Relaxed structures: Sc3Cu3SiGe2

Films of Sc3Cu3SiGe2 with (10-10) faces were cut to different thicknesses. Each has the bulk's composition, and bare surfaces. Indices refer to the conventional cell of the ordered crystal (P-62m). The in-plane lattice was held at the bulk's, and all atoms relaxed.

Sc3Cu3SiGe2 (P-62m), relaxed in PBEsol:
{"group": "P-62m", "cell": {"a": 6.411, "c": 3.909}, "sites": [["Cu", "3g", 0, 0.7639, 0.5], ["Ge", "2d", "1/3", "2/3", 0.5], ["Sc", "3f", 0, 0.4281, 0], ["Si", "1a", 0, 0, 0]]}

The (10-10) surface of Sc3Cu3SiGe2 (P-62m), 5.6 Å film, relaxed in r2SCAN:
9
Lattice="6.4704 0 0 0 3.9315 0 0 0 17.7541" pbc="T T F"
Sc 4.684 0 6.603
Ge 6.458 1.966 6.914
Cu 2.395 1.966 7.653
Sc 0.486 0 8.877
Si 3.276 0 8.877
Cu 4.751 1.966 8.877
Cu 2.395 1.966 10.102
Ge 6.458 1.966 10.84
Sc 4.684 0 11.151

The (10-10) surface of Sc3Cu3SiGe2 (P-62m), 5.6 Å film, relaxed in PBEsol:
9
Lattice="6.4107 0 0 0 3.9094 0 0 0 17.7541" pbc="T T F"
Sc 4.616 0 6.608
Ge 6.402 1.955 6.925
Cu 2.382 1.955 7.649
Sc 0.482 0 8.877
Si 3.254 0 8.877
Cu 4.724 1.955 8.877
Cu 2.382 1.955 10.105
Ge 6.402 1.955 10.829
Sc 4.616 0 11.146

The (10-10) surface of Sc3Cu3SiGe2 (P-62m), 11.1 Å film, relaxed in r2SCAN:
18
Lattice="6.4704 0 0 0 3.9315 0 0 0 23.3065" pbc="T T F"
Sc 4.61 0 6.597
Ge 6.408 1.966 6.836
Cu 2.363 1.966 7.766
Sc 0.488 0 8.707
Cu 4.759 1.966 8.833
Si 3.249 0 8.905
Cu 2.529 1.966 10.267
Ge 0.04 1.966 10.664
Sc 4.67 0 11.256
Sc 1.434 0 12.051
Ge 3.276 1.966 12.642
Cu 5.765 1.966 13.039
Si 0.013 0 14.402
Cu 1.524 1.966 14.474
Sc 3.723 0 14.599
Cu 5.598 1.966 15.541
Ge 3.173 1.966 16.471
Sc 1.375 0 16.71

The (10-10) surface of Sc3Cu3SiGe2 (P-62m), 11.1 Å film, relaxed in PBEsol:
18
Lattice="6.4107 0 0 0 3.9094 0 0 0 23.3065" pbc="T T F"
Sc 4.533 0 6.639
Ge 6.343 1.955 6.866
Cu 2.338 1.955 7.786
Sc 0.478 0 8.727
Cu 4.723 1.955 8.859
Si 3.22 0 8.951
Cu 2.518 1.955 10.285
Ge 0.052 1.955 10.664
Sc 4.644 0 11.277
Sc 1.439 0 12.03
Ge 3.257 1.955 12.643
Cu 5.723 1.955 13.021
Si 0.015 0 14.355
Cu 1.517 1.955 14.448
Sc 3.683 0 14.58
Cu 5.543 1.955 15.521
Ge 3.138 1.955 16.44
Sc 1.327 0 16.668

The (10-10) surface of Sc3Cu3SiGe2 (P-62m), 16.7 Å film, relaxed in r2SCAN:
27
Lattice="6.4704 0 0 0 3.9315 0 0 0 28.8589" pbc="T T F"
Sc 4.607 0 6.559
Ge 6.4 1.966 6.805
Cu 2.348 1.966 7.729
Sc 0.479 0 8.684
Cu 4.751 1.966 8.803
Si 3.241 0 8.86
Cu 2.505 1.966 10.22
Ge 0.027 1.966 10.649
Sc 4.66 0 11.216
Sc 1.395 0 12.03
Ge 3.259 1.966 12.571
Cu 5.739 1.966 13.096
Si 0.023 0 14.429
Sc 3.73 0 14.429
Cu 1.541 1.966 14.429
Cu 5.739 1.966 15.763
Ge 3.259 1.966 16.288
Sc 1.395 0 16.829
Sc 4.66 0 17.643
Ge 0.027 1.966 18.21
Cu 2.505 1.966 18.638
Si 3.241 0 19.999
Cu 4.751 1.966 20.056
Sc 0.479 0 20.174
Cu 2.348 1.966 21.13
Ge 6.4 1.966 22.054
Sc 4.607 0 22.299

The (10-10) surface of Sc3Cu3SiGe2 (P-62m), 16.7 Å film, relaxed in PBEsol:
27
Lattice="6.4107 0 0 0 3.9094 0 0 0 28.8589" pbc="T T F"
Sc 4.527 0 6.624
Ge 6.334 1.955 6.862
Cu 2.323 1.955 7.77
Sc 0.465 0 8.734
Si 3.209 0 8.929
Cu 4.712 1.955 8.855
Cu 2.485 1.955 10.26
Ge 0.033 1.955 10.679
Sc 4.628 0 11.258
Sc 1.394 0 12.042
Ge 3.235 1.955 12.591
Cu 5.693 1.955 13.104
Si 0.029 0 14.429
Sc 3.697 0 14.429
Cu 1.537 1.955 14.429
Cu 5.693 1.955 15.754
Ge 3.235 1.955 16.268
Sc 1.394 0 16.817
Sc 4.628 0 17.601
Ge 0.033 1.955 18.18
Cu 2.485 1.955 18.599
Si 3.209 0 19.929
Cu 4.712 1.955 20.004
Sc 0.465 0 20.125
Cu 2.323 1.955 21.089
Ge 6.334 1.955 21.997
Sc 4.527 0 22.235

The (10-10) surface of Sc3Cu3SiGe2 (P-62m), 22.2 Å film, relaxed in r2SCAN:
36
Lattice="6.4704 0 0 0 3.9315 0 0 0 34.4112" pbc="T T F"
Sc 4.598 0 6.535
Ge 6.394 1.966 6.78
Cu 2.343 1.966 7.704
Sc 0.473 0 8.659
Si 3.236 0 8.838
Cu 4.746 1.966 8.778
Cu 2.501 1.966 10.195
Ge 0.023 1.966 10.623
Sc 4.657 0 11.195
Sc 1.395 0 11.999
Ge 3.255 1.966 12.546
Cu 5.736 1.966 13.066
Si 0.017 0 14.394
Sc 3.724 0 14.41
Cu 1.538 1.966 14.402
Cu 5.723 1.966 15.718
Ge 3.25 1.966 16.273
Sc 1.393 0 16.791
Sc 4.628 0 17.621
Ge 0.015 1.966 18.138
Cu 2.488 1.966 18.693
Sc 0.489 0 20.002
Si 3.252 0 20.017
Cu 4.773 1.966 20.009
Cu 2.501 1.966 21.345
Ge 0.02 1.966 21.865
Sc 4.63 0 22.412
Sc 1.422 0 23.217
Ge 3.258 1.966 23.788
Cu 5.736 1.966 24.216
Si 0 0 25.573
Cu 1.511 1.966 25.633
Sc 3.708 0 25.752
Cu 5.578 1.966 26.707
Ge 3.158 1.966 27.632
Sc 1.363 0 27.876

The (10-10) surface of Sc3Cu3SiGe2 (P-62m), 22.2 Å film, relaxed in PBEsol:
36
Lattice="6.4107 0 0 0 3.9094 0 0 0 34.4112" pbc="T T F"
Sc 4.518 0 6.628
Ge 6.325 1.955 6.864
Cu 2.315 1.955 7.772
Sc 0.457 0 8.734
Si 3.202 0 8.934
Cu 4.705 1.955 8.857
Cu 2.48 1.955 10.262
Ge 0.027 1.955 10.68
Sc 4.623 0 11.262
Sc 1.393 0 12.036
Ge 3.23 1.955 12.594
Cu 5.688 1.955 13.1
Si 0.022 0 14.418
Sc 3.689 0 14.437
Cu 1.532 1.955 14.429
Cu 5.673 1.955 15.735
Ge 3.225 1.955 16.283
Sc 1.387 0 16.799
Sc 4.592 0 17.612
Ge 0.019 1.955 18.128
Cu 2.467 1.955 18.677
Sc 0.484 0 19.974
Si 3.227 0 19.994
Cu 4.738 1.955 19.982
Cu 2.483 1.955 21.312
Ge 0.025 1.955 21.817
Sc 4.598 0 22.375
Sc 1.418 0 23.149
Ge 3.232 1.955 23.732
Cu 5.686 1.955 24.149
Si 6.407 0 25.477
Cu 1.5 1.955 25.554
Sc 3.662 0 25.677
Cu 5.52 1.955 26.639
Ge 3.12 1.955 27.547
Sc 1.312 0 27.784
